Relaxed structures: YRu2Si2

One point defect at a time was put into YRu2Si2: Si vacancy; Ru vacancy; Ru interstitial. The perfect cell has 25 atoms. Its lattice was held, and the atoms relaxed.

A neutral Si vacancy in YRu2Si2 (I4/mmm), 25-atom cell, relaxed in r2SCAN (VASP):
{"group": "I4", "cell": {"a": 9.318, "c": 9.535}, "sites": [["Ru", "4b", 0, 0.5, 0.4503], ["Ru", "8c", 0.096, 0.1917, 0.4529], ["Ru", "8c", 0.0983, 0.2, 0.9471], ["Si", "2a", 0, 0, 0.8308], ["Si", "8c", 0.0991, 0.7014, 0.334], ["Si", "8c", 0.1036, 0.6996, 0.0646], ["Y", "2a", 0, 0, 0.199], ["Y", "8c", 0.1042, 0.6968, 0.7016]]}

A neutral Ru interstitial in YRu2Si2 (I4/mmm), 25-atom cell, relaxed in r2SCAN (VASP):
26
Lattice="2.0836 6.2508 -4.7675 6.2508 -2.0836 -4.7675 -6.2508 2.0836 -4.7675" pbc="T T T"
Ru 2.078 4.16 -11.912
Ru 0.038 6.292 -11.929
Si 2.1 6.226 -10.754
Ru -0.312 1.812 -9.535
Y 4.203 4.24 -9.535
Y -0.001 4.412 -9.535
Si 1.941 2.09 -8.267
Si 6.25 2.155 -8.321
Si 2.1 6.226 -8.316
Si -2.035 6.22 -8.2
Si -2.075 2.187 -8.092
Ru 4.123 2.134 -7.304
Ru 2.078 4.16 -7.158
Ru 2.074 0.016 -7.138
Ru 0.038 6.292 -7.14
Ru -2.128 4.217 -6.998
Ru 0.008 2.125 -6.923
Si 4.175 0.104 -6.21
Si 4.215 4.137 -6.103
Si -4.309 4.173 -6.035
Si 0 4.239 -5.982
Y -2.124 2.057 -4.767
Y 2.159 2.089 -4.767
Y 2.232 5.691 -4.767
Ru 0.008 2.125 -2.612
Ru 2.074 0.016 -2.397

A neutral Ru interstitial in YRu2Si2 (I4/mmm), 25-atom cell, relaxed in PBEsol (VASP):
26
Lattice="2.0686 6.2058 -4.7512 6.2058 -2.0686 -4.7512 -6.2058 2.0686 -4.7512" pbc="T T T"
Ru 2.066 4.13 -11.872
Ru 0.043 6.256 -11.905
Si 2.081 6.187 -10.713
Ru -0.287 1.761 -9.502
Y 4.166 4.211 -9.502
Y 0.003 4.369 -9.502
Si 1.935 2.075 -8.252
Si 6.199 2.142 -8.297
Si 2.081 6.187 -8.292
Si -2.008 6.174 -8.192
Si -2.074 2.184 -8.105
Ru 4.092 2.12 -7.271
Ru 2.056 0.016 -7.118
Ru 2.066 4.13 -7.133
Ru 0.043 6.256 -7.1
Ru -2.114 4.189 -6.982
Ru 0.003 2.117 -6.914
Si 4.132 0.115 -6.149
Si 4.198 4.106 -6.062
Si -4.27 4.144 -6.002
Si -0.006 4.211 -5.957
Y -2.105 2.044 -4.751
Y 2.125 2.079 -4.751
Y 2.217 5.614 -4.751
Ru 0.003 2.117 -2.589
Ru 2.056 0.016 -2.384
